Relaxed structures: Y6ScInN8

In Y6ScInN8, every In atom was replaced by Al or Ga. Each began in the structure of Y6ScInN8, and the atoms and the lattice relaxed within its symmetry.

Y6ScAlN8 (C2/m), relaxed in LDA (VASP):
{"group": "C2/m", "cell": {"a": 21.687, "b": 3.317, "c": 5.774, "beta": 95.42}, "sites": [["Al", "2a", 0, 0, 0], ["N", "4i", 0.0534, 0.5, 0.175], ["N", "4i", 0.056, 0, 0.6848], ["N", "4i", 0.1844, 0.5, 0.5585], ["N", "4i", 0.1849, 0, 0.0613], ["Sc", "2d", 0, 0.5, 0.5], ["Y", "4i", 0.1191, 0.5, 0.872], ["Y", "4i", 0.1191, 0, 0.3685], ["Y", "4i", 0.2498, 0, 0.7497]]}

Y6ScGaN8 (C2/m), relaxed in LDA (VASP):
{"group": "C2/m", "cell": {"a": 21.7, "b": 3.324, "c": 5.823, "beta": 95.94}, "sites": [["Ga", "2a", 0, 0, 0], ["N", "4i", 0.0542, 0.5, 0.1765], ["N", "4i", 0.0581, 0, 0.6714], ["N", "4i", 0.1848, 0.5, 0.557], ["N", "4i", 0.1848, 0, 0.0582], ["Sc", "2d", 0, 0.5, 0.5], ["Y", "4i", 0.1191, 0.5, 0.8684], ["Y", "4i", 0.1198, 0, 0.3657], ["Y", "4i", 0.2497, 0, 0.7499]]}
